Relaxed structures: Co9Ag7

The amount of Ru in Co9Ag7 was varied, by putting it in place of one Co atom (site 2 of 9) in cells of 48 and 16 atoms. In each cell the atoms and the lattice relaxed.

Ru substituting for Co (site 2 of 9) in Co9Ag7 (P3m1), 3.7% Ru, spin-polarized, relaxed in PBEsol:
{"group": "P31m", "cell": {"a": 4.608, "c": 34.816}, "sites": [["Ag", "1a", 0, 0, 0.1599], ["Ag", "1a", 0, 0, 0.3955], ["Ag", "1a", 0, 0, 0.6496], ["Ag", "1a", 0, 0, 0.9241], ["Ag", "2b", "1/3", "2/3", 0.16], ["Ag", "2b", "1/3", "2/3", 0.3955], ["Ag", "2b", "1/3", "2/3", 0.649], ["Ag", "2b", "1/3", "2/3", 0.9248], ["Ag", "3c", 0, 0.6653, 0.853], ["Ag", "3c", 0, 0.6654, 0.7208], ["Ag", "3c", 0, 0.6669, 0.5774], ["Co", "1a", 0, 0, 0.0423], ["Co", "1a", 0, 0, 0.2777], ["Co", "1a", 0, 0, 0.5122], ["Co", "2b", "1/3", "2/3", 0.0421], ["Co", "2b", "1/3", "2/3", 0.2777], ["Co", "2b", "1/3", "2/3", 0.5123], ["Co", "2b", "1/3", "2/3", 0.7869], ["Co", "3c", 0, 0.666, 0.0952], ["Co", "3c", 0, 0.6664, 0.3307], ["Co", "3c", 0, 0.6664, 0.4606], ["Co", "3c", 0, 0.6668, 0.2247], ["Co", "3c", 0, 0.6684, 0.9893], ["Ru", "1a", 0, 0, 0.7869]]}
